Relaxed structures: K2Li2HfSe4

One point defect at a time was put into K2Li2HfSe4: Li vacancy; K vacancy; Se vacancy (3-fold site). The perfect cell has 27 atoms. Its lattice was held, and the atoms relaxed.

K2Li2HfSe4 (C2/m), relaxed in r2SCAN:
{"group": "C2/m", "cell": {"a": 14.97, "b": 4.031, "c": 7.704, "beta": 110.31}, "sites": [["Hf", "2a", 0, 0, 0], ["K", "4i", 0.1379, 0, 0.561], ["Li", "4i", 0.181, 0.5, 0.984], ["Se", "4i", 0.0137, 0.5, 0.7706], ["Se", "4i", 0.1901, 0, 0.174]]}

A neutral Li vacancy in K2Li2HfSe4 (C2/m), 27-atom cell, relaxed in r2SCAN (doubtful: the result may have an error that comes from the set-up or the analysis):
26
Lattice="-2.6658 4.0313 7.2285 -4.8192 2.0156 -7.2197 -7.485 -6.0469 0.0088" pbc="T T T"
Hf -12.293 -4.03 -7.19
K -8.025 -2.074 -4.087
K -8.052 2.021 -4.064
K -4.328 2.033 -3.106
Se -6.657 -0.003 -1.658
Se -6.664 4.062 -1.628
Se -9.828 -1.974 -1.277
Se -2.407 0.004 -1.254
Se -9.831 1.975 -1.275
Li -12.139 -1.879 -0.095
Li -4.735 -0.004 -0.102
Li -12.137 1.877 -0.094
Hf -7.514 -1.986 0.014
Hf -7.517 1.986 0.018
Li -2.762 -2.048 0.097
Li -2.761 2.053 0.102
Se -5.086 -2.06 1.238
Se -5.088 2.057 1.238
Se -12.735 -0.002 1.399
Se -8.291 -0.001 1.64
Se -8.338 -3.995 1.664
Se -8.34 3.995 1.663
K -10.705 -1.964 3.163
K -6.884 -2.017 4.047
K -6.911 2.001 4.051
Se -9.32 -0.028 5.601

A neutral Li vacancy in K2Li2HfSe4 (C2/m), 27-atom cell, relaxed in PBEsol (doubtful: the result may have an error that comes from the set-up or the analysis):
26
Lattice="-2.621 3.9895 7.1494 -4.7951 1.9947 -7.1617 -7.4161 -5.9842 -0.0124" pbc="T T T"
Hf -12.202 -3.989 -7.152
Se -5.629 -0.035 -5.506
K -7.965 -2.049 -4.075
K -7.991 2 -4.055
K -4.288 2.017 -3.069
Se -6.601 -0.002 -1.679
Se -6.612 4.019 -1.647
Se -9.741 -1.928 -1.293
Se -2.379 0.002 -1.256
Se -9.742 1.929 -1.292
Li -12.04 -1.856 -0.136
Li -4.698 -0.004 -0.122
Li -12.037 1.855 -0.136
Hf -7.445 -1.967 -0.011
Hf -7.448 1.967 -0.002
Li -2.721 -2.037 0.091
Li -2.72 2.04 0.092
Se -5.041 -2.041 1.22
Se -5.04 2.038 1.22
Se -12.616 -0.001 1.367
Se -8.251 -3.954 1.642
Se -8.218 -0.001 1.612
K -10.596 -1.945 3.087
K -6.815 -1.994 3.989
K -6.832 1.973 4.004
Se -9.224 -0.027 5.502

A neutral K vacancy in K2Li2HfSe4 (C2/m), 27-atom cell, relaxed in r2SCAN (doubtful: the result may have an error that comes from the set-up or the analysis):
26
Lattice="-2.6658 4.0313 7.2285 -4.8192 2.0156 -7.2197 -7.485 -6.0469 0.0088" pbc="T T T"
Hf -4.824 2.007 -7.166
K -8.142 -2.064 -4.016
K -7.863 2.014 -4.041
Se -6.693 -4.027 -1.646
Se -6.714 -0.014 -1.636
Se -6.73 4.044 -1.64
Se -9.871 2.013 -1.27
Se -9.853 -1.999 -1.219
Se -2.365 -0.006 -1.205
Li -12.22 -2.056 -0.193
Li -4.726 0.027 -0.172
Li -12.226 2.02 -0.14
Hf -7.499 -2.014 0.018
Hf -7.482 2.022 0
Li -2.736 -2.033 0.14
Li -10.222 0.011 0.149
Li -2.749 2.026 0.104
Se -12.571 -0.02 1.215
Se -5.081 -2 1.251
Se -5.097 2.012 1.255
Se -8.287 -4.013 1.669
Se -8.286 0.014 1.692
Se -8.28 4.001 1.674
K -10.809 -1.97 3.219
K -6.931 -2.129 4.057
K -6.921 2.138 4.061

A neutral K vacancy in K2Li2HfSe4 (C2/m), 27-atom cell, relaxed in PBEsol (doubtful: the result may have an error that comes from the set-up or the analysis):
26
Lattice="-2.621 3.9895 7.1494 -4.7951 1.9947 -7.1617 -7.4161 -5.9842 -0.0124" pbc="T T T"
Hf -4.799 1.987 -7.113
K -8.072 -2.04 -4.012
K -7.811 1.994 -4.031
K -11.65 -0.111 -3.155
Se -6.632 -3.987 -1.665
Se -6.659 -0.012 -1.658
Se -6.673 4 -1.661
Se -9.761 -1.98 -1.253
Se -9.78 1.99 -1.3
Se -2.341 -0.002 -1.219
Li -12.115 -2.034 -0.232
Li -4.689 0.031 -0.196
Li -12.119 1.996 -0.176
Hf -7.43 -1.993 -0.005
Hf -7.415 2 -0.021
Li -2.702 -2.011 0.139
Li -10.123 0.008 0.13
Li -2.716 2.006 0.114
Se -5.038 -1.974 1.238
Se -12.463 -0.024 1.192
Se -5.055 1.99 1.248
Se -8.203 -3.972 1.647
Se -8.202 0.013 1.669
Se -8.198 3.961 1.652
K -10.693 -1.952 3.146
K -6.847 2.113 4.012

A neutral Se vacancy (3-fold site) in K2Li2HfSe4 (C2/m), 27-atom cell, relaxed in r2SCAN:
26
Lattice="-2.6658 4.0313 7.2285 -4.8192 2.0156 -7.2197 -7.485 -6.0469 0.0088" pbc="T T T"
Se -5.676 0.025 -5.494
K -8.001 2.01 -4.065
K -8.107 -1.901 -4.007
K -11.676 -0.072 -3.174
K -4.25 2.014 -3.215
Se -6.549 4.145 -1.741
Se -6.904 0.002 -1.365
Se -9.865 -2.076 -1.182
Se -2.41 0.009 -1.248
Se -9.856 2.078 -1.225
Hf -7.391 -2.414 -0.196
Li -12.167 -2.01 -0.051
Li -4.829 0.009 -0.079
Li -12.157 1.99 -0.122
Hf -7.41 2.379 -0.141
Li -10.177 0.012 0.037
Li -2.78 -1.965 0.157
Li -2.791 1.96 0.177
Se -5.172 -2.036 1.248
Se -12.476 0.015 1.283
Se -5.199 2.007 1.314
Se -8.316 -4.039 1.696
K -10.804 -2.113 3.223
K -6.96 2.117 4.118
Se -9.215 -0.138 5.381
Hf -10.144 -2.008 7.233

A neutral Se vacancy (3-fold site) in K2Li2HfSe4 (C2/m), 27-atom cell, relaxed in PBEsol:
26
Lattice="-2.621 3.9895 7.1494 -4.7951 1.9947 -7.1617 -7.4161 -5.9842 -0.0124" pbc="T T T"
Hf -12.206 -3.985 -7.17
Se -5.643 0.031 -5.434
K -7.945 1.993 -4.057
K -8.038 -1.893 -4.005
K -11.57 -0.062 -3.165
K -4.227 1.992 -3.18
Se -6.495 4.117 -1.761
Se -6.869 0.002 -1.367
Se -2.379 0.007 -1.256
Se -9.766 2.063 -1.26
Se -9.774 -2.06 -1.217
Hf -7.327 -2.383 -0.21
Li -12.052 1.963 -0.17
Hf -7.347 2.357 -0.159
Li -12.061 -1.985 -0.102
Li -4.785 0.009 -0.11
Li -10.019 0.014 0.044
Li -2.75 -1.944 0.156
Li -2.761 1.937 0.176
Se -5.127 -2.016 1.229
Se -12.375 0.014 1.245
Se -5.157 1.987 1.292
Se -8.239 -4.003 1.68
K -10.689 -2.083 3.139
K -6.89 2.086 4.063
Se -9.12 -0.152 5.296
